Crystal record: SrPt2Al9 (P6/mmm)

This crystal was built from SrCo2Al9 (P6/mmm) by replacing Co by Pt.

Method
The DFT code relaxed the cell in r2SCAN, with the DFT code's soft PAW datasets, plane waves to 500 eV, Gaussian smearing of 0.1 eV. A copy was also relaxed with the hybrid HSE06 and PBEsol.

Computing times, on virtual CPUs of a shared AMD EPYC server
Method | k-points | One run
r2SCAN | 5×5×9 | 22 s on 1 CPU
PBEsol | 5×5×9 | 22 s on 1 CPU
r2SCAN+rVV10 | 5×5×9 | 37 s on 2 CPUs
HSE06 | 5×5×9 | 36 s on 6 CPUs
One run is the wall time to compute the 12-atom cell from scratch, at fixed geometry with those k-points, plus any analysis of its bands, orbitals and charges, which differs between methods.

A machine-learned potential finds that this structure, once disturbed, distorts and gains at least 7 meV per atom. HSE06 tends to make a metal's bands too wide and its moments too large, so a GGA is often nearer to measurement. The density of states is a broadened average over interpolated bands, and can be 20% or more from the value at the Fermi level itself.

Structure
The crystal is hexagonal (P6/mmm). Its primitive cell in POSCAR format:
SrPt2Al9
1.0
8.1481 0 0
-4.074 7.0564 0
0 0 4.0127
Al Pt Sr
9 2 1
Direct
0.5 0 0
0.5 0.5 0
0 0.5 0
0.2072 0.4144 0.5
0.7928 0.5856 0.5
0.7928 0.2072 0.5
0.2072 0.7928 0.5
0.5856 0.7928 0.5
0.4144 0.2072 0.5
0.3333 0.6667 0
0.6667 0.3333 0
0 0 0

Stability
At 0 K, PBEsol finds it unstable, with imaginary vibration at the zone centre (down to 102i cm⁻¹).

Properties
Property | Method and value
Formation energy (eV/atom) | r2SCAN gives −0.514, HSE06 gives −0.565, PBEsol gives −0.469
Volume per atom (Å³) | r2SCAN gives 19.23, HSE06 gives 19.22, PBEsol gives 19.04
Bulk modulus (GPa) | HSE06 gives 90, PBEsol gives 87
Density of states within 0.4 eV of E_F (states/eV per atom) | r2SCAN gives 0.34, HSE06 gives 0.29, PBEsol gives 0.37
Shear modulus (GPa) | HSE06 gives 47, PBEsol gives 41
Debye temperature from elasticity (K) | HSE06 gives 372, PBEsol gives 349

It has no band gap in r2SCAN. It has none in HSE06 either.